Relaxed structures: CuBi2S3F

A uniaxial stress strained CuBi2S3F along [010]. Positive strain is tensile. Indices refer to the conventional cell of the ordered crystal (P21/m). The atoms and the rest of the lattice relaxed, so that the only stress is the imposed one.

CuBi2S3F (P21/m), -1% uniaxial strain along [010], relaxed in PBEsol (GPAW):
{"group": "P2_1/m", "cell": {"a": 7.309, "b": 3.852, "c": 10.109, "beta": 106.7}, "sites": [["Bi", "2e", 0.2201, 0.75, 0.9411], ["Bi", "2e", 0.4613, 0.25, 0.6709], ["Cu", "2e", 0.0903, 0.75, 0.3948], ["F", "2e", 0.4087, 0.25, 0.0765], ["S", "2e", 0.0392, 0.75, 0.154], ["S", "2e", 0.1746, 0.75, 0.6432], ["S", "2e", 0.3034, 0.25, 0.4077]]}

CuBi2S3F (P21/m), +1% uniaxial strain along [010], relaxed in PBEsol (GPAW) (doubtful: the cells may differ in a second way, such as a distortion that only some of them made, so their differences needn't come from the stated change):
{"group": "P2_1/m", "cell": {"a": 7.564, "b": 3.93, "c": 9.822, "beta": 106.82}, "sites": [["Bi", "2e", 0.2218, 0.75, 0.943], ["Bi", "2e", 0.4607, 0.25, 0.6789], ["Cu", "2e", 0.1352, 0.75, 0.3953], ["F", "2e", 0.4096, 0.25, 0.0724], ["S", "2e", 0.0244, 0.75, 0.1541], ["S", "2e", 0.1972, 0.75, 0.648], ["S", "2e", 0.311, 0.25, 0.4079]]}

CuBi2S3F (P21/m), +2% uniaxial strain along [010], other dimensions held, relaxed in PBEsol (GPAW):
{"group": "P2_1/m", "cell": {"a": 7.33, "b": 3.968, "c": 10.026, "beta": 106.66}, "sites": [["Bi", "2e", 0.2227, 0.75, 0.9411], ["Bi", "2e", 0.4593, 0.25, 0.6738], ["Cu", "2e", 0.1222, 0.75, 0.394], ["F", "2e", 0.4099, 0.25, 0.0702], ["S", "2e", 0.0302, 0.75, 0.1535], ["S", "2e", 0.1882, 0.75, 0.6458], ["S", "2e", 0.3057, 0.25, 0.409]]}
